Relaxed structures: YSc2In2N5

The amount of Si in YSc2In2N5 was varied, by putting it in place of one N atom (next to 3 In and 3 Sc) in cells of 40 and 10 atoms. In each cell the atoms and the lattice relaxed.

Si substituting for N (next to 3 In and 3 Sc) in YSc2In2N5 (R3m), 5% Si, relaxed in r2SCAN (VASP):
{"group": "R3m", "cell": {"a": 6.671, "c": 40.662}, "sites": [["In", "3a", 0, 0, 0.2977], ["In", "3a", 0, 0, 0.699], ["In", "9b", 0.1701, 0.3401, 0.0343], ["In", "9b", 0.1749, 0.3498, 0.6346], ["N", "3a", 0, 0, 0.1996], ["N", "3a", 0, 0, 0.4021], ["N", "3a", 0, 0, 0.8031], ["N", "3a", 0, 0, 0.9985], ["N", "9b", 0.0014, 0.5007, 0.8027], ["N", "9b", 0.0118, 0.5059, 0.0016], ["N", "9b", 0.1669, 0.3338, 0.7329], ["N", "9b", 0.1672, 0.3344, 0.9296], ["N", "9b", 0.1677, 0.3355, 0.5322], ["Sc", "3a", 0, 0, 0.5018], ["Sc", "3a", 0, 0, 0.9003], ["Sc", "9b", 0.0071, 0.5035, 0.5007], ["Sc", "9b", 0.0192, 0.5096, 0.8962], ["Si", "3a", 0, 0, 0.6006], ["Y", "3a", 0, 0, 0.1009], ["Y", "9b", 0.0005, 0.5003, 0.1007]]}

Si substituting for N (next to 3 In and 3 Sc) in YSc2In2N5 (R3m), 5% Si, relaxed in PBEsol (VASP):
{"group": "R3m", "cell": {"a": 6.629, "c": 40.446}, "sites": [["In", "3a", 0, 0, 0.2971], ["In", "3a", 0, 0, 0.6993], ["In", "9b", 0.1701, 0.3401, 0.0347], ["In", "9b", 0.1751, 0.3502, 0.6348], ["N", "3a", 0, 0, 0.1995], ["N", "3a", 0, 0, 0.4026], ["N", "3a", 0, 0, 0.8034], ["N", "3a", 0, 0, 0.9989], ["N", "9b", 0.0018, 0.5009, 0.8027], ["N", "9b", 0.0122, 0.5061, 0.0015], ["N", "9b", 0.1667, 0.3334, 0.7331], ["N", "9b", 0.1669, 0.3337, 0.9291], ["N", "9b", 0.1671, 0.3341, 0.5321], ["Sc", "3a", 0, 0, 0.5018], ["Sc", "3a", 0, 0, 0.9002], ["Sc", "9b", 0.0075, 0.5037, 0.5006], ["Sc", "9b", 0.0196, 0.5098, 0.8957], ["Si", "3a", 0, 0, 0.6003], ["Y", "3a", 0, 0, 0.1012], ["Y", "9b", 0.0005, 0.5002, 0.1009]]}

Si substituting for N (next to 3 In and 3 Sc) in YSc2In2N5 (R3m), 20% Si, relaxed in r2SCAN (VASP):
10
Lattice="-3.316 0 0 1.658 -2.8717 0 1.658 0.9572 14.8064" pbc="T T T"
Sc 0 0 0.226
N 0 -1.914 1.489
Y -1.658 -0.957 2.902
N 0 0 4.353
In 0 -1.914 5.633
N -1.658 -0.957 7.039
In 0 0 8.349
Si 0 -1.914 10.411
Sc 1.658 -0.957 12.554
N 0 0 13.673

Si substituting for N (next to 3 In and 3 Sc) in YSc2In2N5 (R3m), 20% Si, relaxed in PBEsol (VASP):
10
Lattice="-3.2886 0 0 1.6443 -2.848 0 1.6443 0.9493 14.7551" pbc="T T T"
Sc 0 0 0.227
N 0 -1.899 1.48
Y -1.644 -0.949 2.876
N 0 0 4.328
In 0 -1.899 5.592
N -1.644 -0.949 7.016
In 0 0 8.312
Si 0 -1.899 10.398
Sc 1.644 -0.949 12.534
N 0 0 13.635
